Relaxed structures: InGa2As3

One point defect at a time was put into InGa2As3: As vacancy (next to 3 Ga and 1 In); In vacancy. The perfect cell has 30 atoms. Its lattice was held, and the atoms relaxed.

InGa2As3 (Cm), relaxed in LDA (GPAW):
{"group": "Cm", "cell": {"a": 7.053, "b": 12.206, "c": 4.07, "beta": 125.24}, "sites": [["As", "2a", 0.2741, 0, 0.7737], ["As", "4b", 0.2384, 0.3261, 0.7385], ["Ga", "4b", 0.4998, 0.1688, 0.0001], ["In", "2a", 0.4995, 0.5, 0.9992]]}

A neutral As vacancy (next to 3 Ga and 1 In) in InGa2As3 (Cm), 30-atom cell, relaxed in LDA (GPAW):
29
Lattice="6.1045 6.1029 2.8804 6.1045 -6.1029 2.8804 8.1394 0 -5.7607" pbc="T T T"
As 6.342 0 -4.369
As 9.912 -0.035 -4.372
Ga 14.216 -2.174 -2.86
Ga 10.163 -1.972 -2.911
Ga 10.041 2.015 -2.941
Ga 14.247 1.749 -2.61
As 8.138 -2.082 -1.517
As 12.186 -2.095 -1.492
As 16.25 -2.105 -1.48
As 12.117 2.137 -1.524
As 16.349 2.155 -1.489
As 8.085 2.274 -1.403
Ga 12.22 4.14 -0.065
Ga 12.237 -4.07 -0.025
In 12.242 0.024 0.049
In 8.131 0.057 -0.036
Ga 8.162 -3.933 0.078
In 16.335 -0.005 0.064
In 3.992 0.082 0.06
Ga 8.058 4.216 0.219
As 6.116 -4.141 1.416
As 10.219 4.085 1.383
As 10.253 -3.869 1.469
As 6.095 -0.074 1.571
As 10.161 0.033 1.591
As 14.289 0.092 1.647
In 6.104 5.417 2.167
Ga 10.254 2.125 2.834
Ga 10.281 -1.922 3.091

A neutral In vacancy in InGa2As3 (Cm), 30-atom cell, relaxed in LDA (GPAW):
29
Lattice="6.1045 6.1029 2.8804 6.1045 -6.1029 2.8804 8.1394 0 -5.7607" pbc="T T T"
As 6.549 0 -4.373
As 9.733 0 -4.342
Ga 10.122 -2 -2.925
Ga 10.122 2 -2.925
As 8.105 -2.158 -1.496
As 12.19 -2.115 -1.523
As 16.302 -2.129 -1.522
As 12.19 2.115 -1.523
As 16.302 2.129 -1.522
As 8.105 2.158 -1.496
Ga 12.214 -4.135 -0.072
Ga 12.214 4.135 -0.072
In 3.865 0 0.042
In 8.09 0 -0.015
In 12.269 0 0.022
In 16.477 0 0.009
Ga 8.078 -4.06 0.083
Ga 8.078 4.06 0.083
As 10.192 -4.005 1.376
As 10.192 4.005 1.376
As 6.119 -4.24 1.557
As 6.01 0 1.563
As 10.173 0 1.575
As 14.371 0 1.593
As 6.119 4.24 1.557
Ga 6.095 -2.127 2.84
Ga 6.095 2.127 2.84
Ga 10.27 -2.062 2.926
Ga 10.27 2.062 2.926
